Relaxed structures: Ca2Pd2Ag

In Ca2Pd2Ag, every Ag atom was replaced by Mg or Cd. Each began in the structure of Ca2Pd2Ag, and the atoms and the lattice relaxed within its symmetry.

Ca2Pd2Ag (Immm), relaxed in PBEsol (VASP):
{"group": "Immm", "cell": {"a": 4.472, "b": 5.673, "c": 8.374}, "sites": [["Ag", "2a", 0, 0, 0], ["Ca", "4j", 0, 0.5, 0.2014], ["Pd", "4h", 0, 0.2336, 0.5]]}

Ca2Pd2Ag (Immm), relaxed in LDA (GPAW):
{"group": "Immm", "cell": {"a": 4.42, "b": 5.597, "c": 8.251}, "sites": [["Ag", "2a", 0, 0, 0], ["Ca", "4j", 0, 0.5, 0.2013], ["Pd", "4h", 0, 0.2338, 0.5]]}

Ca2Pd2Mg (Immm), relaxed in PBEsol (VASP):
{"group": "Immm", "cell": {"a": 4.305, "b": 5.829, "c": 8.8}, "sites": [["Ca", "4j", 0, 0.5, 0.1997], ["Mg", "2a", 0, 0, 0], ["Pd", "4h", 0, 0.2349, 0.5]]}

Ca2Pd2Mg (Immm), relaxed in LDA (GPAW):
{"group": "Immm", "cell": {"a": 4.252, "b": 5.749, "c": 8.657}, "sites": [["Ca", "4j", 0, 0.5, 0.1997], ["Mg", "2a", 0, 0, 0], ["Pd", "4h", 0, 0.2352, 0.5]]}

Ca2Pd2Cd (Immm), relaxed in PBEsol (VASP):
{"group": "Immm", "cell": {"a": 4.466, "b": 5.804, "c": 8.513}, "sites": [["Ca", "4j", 0, 0.5, 0.2013], ["Cd", "2a", 0, 0, 0], ["Pd", "4h", 0, 0.231, 0.5]]}

Ca2Pd2Cd (Immm), relaxed in LDA (GPAW):
{"group": "Immm", "cell": {"a": 4.4, "b": 5.721, "c": 8.392}, "sites": [["Ca", "4j", 0, 0.5, 0.2011], ["Cd", "2a", 0, 0, 0], ["Pd", "4h", 0, 0.2319, 0.5]]}

Ca2Pd2Mg (Immm), held on the lattice of Ca2Pd2Ag, relaxed in PBEsol (VASP):
{"group": "Immm", "cell": {"a": 4.473, "b": 5.673, "c": 8.374}, "sites": [["Ca", "4j", 0, 0.5, 0.2005], ["Mg", "2a", 0, 0, 0], ["Pd", "4h", 0, 0.2376, 0.5]]}

Ca2Pd2Mg (Immm), held on the lattice of Ca2Pd2Ag, relaxed in LDA (GPAW):
{"group": "Immm", "cell": {"a": 4.42, "b": 5.597, "c": 8.252}, "sites": [["Ca", "4j", 0, 0.5, 0.2002], ["Mg", "2a", 0, 0, 0], ["Pd", "4h", 0, 0.2379, 0.5]]}
